Relaxed structures: Mg2La3In4

One point defect at a time was put into Mg2La3In4: Mg vacancy; Mg-on-In antisite (3-fold site); La vacancy (site 2 of 2). The perfect cell has 36 atoms. Its lattice was held, and the atoms relaxed.

Mg2La3In4 (C2/m), relaxed in PBEsol:
{"group": "C2/m", "cell": {"a": 11.527, "b": 4.964, "c": 9.453, "beta": 114.16}, "sites": [["In", "4i", 0.0737, 0, 0.4076], ["In", "4i", 0.1993, 0.5, 0.0348], ["La", "2a", 0, 0, 0], ["La", "4i", 0.1665, 0.5, 0.6684], ["Mg", "4i", 0.1112, 0.5, 0.2799]]}

A neutral Mg vacancy in Mg2La3In4 (C2/m), 36-atom cell, relaxed in r2SCAN:
35
Lattice="0 9.9582 0 3.7589 4.9791 -8.7692 -11.7809 0 -0.1814" pbc="T T T"
In -5.797 7.453 -8.586
In -5.797 12.463 -8.586
In 0.509 9.958 -8.082
In 0.504 4.979 -8.041
Mg -1.98 4.979 -6.518
Mg -7.588 7.465 -6.291
Mg -1.849 9.958 -6.349
Mg -7.588 12.451 -6.291
La -5.269 9.958 -6.032
La -5.315 4.979 -5.918
In -8.994 4.979 -5.783
La 0.54 7.514 -5.838
La 0.54 12.402 -5.838
In -8.71 9.958 -5.374
In -2.799 7.458 -5.286
In -2.799 12.459 -5.286
In -5.264 2.522 -3.636
In -5.264 7.436 -3.636
In 0.73 4.979 -3.469
In 0.643 9.958 -3.55
La -8.594 2.622 -3.042
La -2.803 4.979 -2.971
La -8.594 7.336 -3.042
La -2.767 9.958 -2.964
Mg -6.429 9.958 -2.82
Mg -0.281 2.499 -2.484
Mg -0.281 7.459 -2.484
In -2.511 2.499 -0.678
In -2.511 7.459 -0.678
In -8.096 4.979 -0.517
In -7.985 9.958 -0.369
La -11.704 9.958 -0.266
La -5.861 2.579 -0.151
La -11.729 4.979 -0.183
La -5.861 7.379 -0.151

A neutral Mg vacancy in Mg2La3In4 (C2/m), 36-atom cell, relaxed in PBEsol:
35
Lattice="0 9.9286 0 3.8401 4.9643 -8.638 -11.527 0 0.0391" pbc="T T T"
In -5.499 7.427 -8.26
In -5.499 12.43 -8.26
In 0.576 4.964 -7.922
In 0.658 9.929 -7.876
Mg -1.877 4.964 -6.395
Mg -7.364 7.45 -6.078
Mg -1.626 9.929 -6.082
Mg -7.364 12.408 -6.078
La -5.045 9.929 -5.795
La -5.135 4.964 -5.655
La 0.621 7.448 -5.71
La 0.621 12.409 -5.71
In -8.686 4.964 -5.467
In -2.673 7.433 -5.152
In -8.489 9.929 -5.208
In -2.673 12.424 -5.152
In 0.722 9.929 -3.481
In -5.003 2.537 -3.355
In -5.003 7.392 -3.355
In 0.926 4.964 -3.285
La -2.62 4.964 -2.877
La -8.332 2.52 -2.834
La -8.332 7.409 -2.834
La -2.595 9.929 -2.847
Mg -6.109 9.929 -2.54
Mg -0.209 2.487 -2.407
Mg -0.209 7.442 -2.407
In -2.475 2.494 -0.631
In -2.475 7.435 -0.631
In -8.045 4.964 -0.52
In -7.863 9.929 -0.248
La -5.777 2.597 -0.008
La -11.5 4.964 0.027
La -5.777 7.332 -0.008
La -11.48 9.929 -0.035

A neutral Mg-on-In antisite (3-fold site) in Mg2La3In4 (C2/m), 36-atom cell, relaxed in r2SCAN:
36
Lattice="0 9.9582 0 3.7589 4.9791 -8.7692 -11.7809 0 -0.1814" pbc="T T T"
In -5.79 7.477 -8.625
In 0.031 9.958 -8.574
In -5.79 12.44 -8.625
In 0.372 4.979 -8.173
Mg -1.869 4.979 -6.353
Mg -7.713 7.481 -6.443
Mg -1.908 9.958 -6.393
Mg -7.713 12.435 -6.443
La -5.313 4.979 -6.008
La -5.299 9.958 -6.009
La 0.528 7.56 -5.874
La 0.528 12.356 -5.874
Mg -9.059 4.979 -5.757
In -8.639 9.958 -5.274
In -2.784 7.475 -5.22
In -2.784 12.441 -5.22
In -5.304 2.517 -3.73
In -5.304 7.441 -3.73
In 0.624 9.958 -3.589
In 0.721 4.979 -3.524
La -8.623 2.569 -3.064
La -8.623 7.389 -3.064
La -2.657 4.979 -2.975
La -2.776 9.958 -2.92
Mg -6.413 9.958 -2.807
Mg -0.306 2.498 -2.513
Mg -0.306 7.46 -2.513
Mg -5.933 4.979 -2.378
In -8.047 4.979 -0.427
In -8.045 9.958 -0.401
In -2.179 2.504 -0.314
In -2.179 7.455 -0.314
La -11.696 9.958 -0.26
La -11.737 4.979 -0.183
La -5.856 2.427 -0.092
La -5.856 7.532 -0.092

A neutral Mg-on-In antisite (3-fold site) in Mg2La3In4 (C2/m), 36-atom cell, relaxed in PBEsol:
36
Lattice="0 9.9286 0 3.8401 4.9643 -8.638 -11.527 0 0.0391" pbc="T T T"
La 3.771 9.929 -8.571
In 0.187 9.929 -8.333
In -5.478 7.445 -8.245
In -5.478 12.412 -8.245
In 0.563 4.964 -7.92
Mg -1.827 4.964 -6.337
Mg -7.395 7.453 -6.12
Mg -7.395 12.404 -6.12
Mg -1.553 9.929 -6.016
La -5.026 9.929 -5.809
La -5.099 4.964 -5.749
La 0.653 7.476 -5.744
La 0.653 12.381 -5.744
Mg -8.681 4.964 -5.373
In -2.654 7.438 -5.138
In -8.374 9.929 -5.086
In -2.654 12.419 -5.138
In -5.025 2.492 -3.454
In -5.025 7.436 -3.454
In 0.684 9.929 -3.523
In 0.955 4.964 -3.235
La -2.536 4.964 -2.874
La -8.355 2.448 -2.839
La -8.355 7.481 -2.839
La -2.636 9.929 -2.808
Mg -6.138 9.929 -2.598
Mg -0.22 2.487 -2.409
Mg -0.22 7.442 -2.409
Mg -5.825 4.964 -2.254
In -8.215 4.964 -0.65
In -2.299 2.476 -0.435
In -2.299 7.452 -0.435
In -7.881 9.929 -0.266
La -5.774 2.48 0.019
La -5.774 7.449 0.019
La -11.477 9.929 -0.012

A neutral La vacancy (site 2 of 2) in Mg2La3In4 (C2/m), 36-atom cell, relaxed in r2SCAN:
35
Lattice="0 9.9582 0 3.7589 4.9791 -8.7692 -11.7809 0 -0.1814" pbc="T T T"
La -8.018 9.958 -8.842
La 3.71 4.979 -8.681
In -5.873 7.449 -8.615
In -5.873 12.467 -8.615
In -0.047 4.979 -8.437
In 0.471 9.958 -8.08
Mg -2.482 4.979 -6.663
Mg -7.304 7.331 -6.084
Mg -1.593 9.958 -6.104
Mg -7.304 12.586 -6.084
La -5.142 9.958 -6.049
La 0.612 7.318 -5.888
La 0.612 12.598 -5.888
In -8.84 4.979 -5.485
In -8.713 9.958 -5.533
In -2.666 7.456 -5.207
In -2.666 12.461 -5.207
In 0.621 9.958 -3.653
In -5.173 2.455 -3.635
In -5.173 7.503 -3.635
Mg -6.491 4.979 -3.42
In 0.984 4.979 -3.163
La -8.637 2.31 -3.004
La -2.813 4.979 -2.977
La -8.637 7.648 -3.004
La -2.726 9.958 -2.935
Mg -0.302 2.486 -2.489
Mg -0.302 7.472 -2.489
Mg -6.09 9.958 -2.469
In -8.373 4.979 -0.883
In -2.471 2.492 -0.611
In -2.471 7.467 -0.611
In -8.094 9.958 -0.351
La -5.894 2.658 -0.17
La -5.894 7.301 -0.17

A neutral La vacancy (site 2 of 2) in Mg2La3In4 (C2/m), 36-atom cell, relaxed in PBEsol:
35
Lattice="0 9.9286 0 3.8401 4.9643 -8.638 -11.527 0 0.0391" pbc="T T T"
La 3.802 4.964 -8.571
La -7.664 9.929 -8.535
In -5.552 7.438 -8.293
In -5.552 12.419 -8.293
In 0.177 4.964 -8.194
In 0.655 9.929 -7.867
Mg -2.268 4.964 -6.474
Mg -1.512 9.929 -6.004
Mg -7.086 7.314 -5.857
Mg -7.086 12.543 -5.857
La 0.666 7.318 -5.754
La -4.963 9.929 -5.785
La 0.666 12.539 -5.754
In -8.496 9.929 -5.316
In -8.58 4.964 -5.234
In -2.573 7.448 -5.091
In -2.573 12.409 -5.091
In 0.706 9.929 -3.541
In -4.902 2.46 -3.317
In -4.902 7.469 -3.317
Mg -6.25 4.964 -3.129
In 1.009 4.964 -3.135
La -2.608 4.964 -2.895
La -8.389 2.325 -2.789
La -8.389 7.604 -2.789
La -2.562 9.929 -2.846
Mg -0.216 2.474 -2.394
Mg -0.216 7.455 -2.394
Mg -5.884 9.929 -2.244
In -8.163 4.964 -0.684
In -2.486 2.49 -0.635
In -2.486 7.439 -0.635
In -7.985 9.929 -0.282
La -5.791 2.651 -0.02
La -5.791 7.277 -0.02
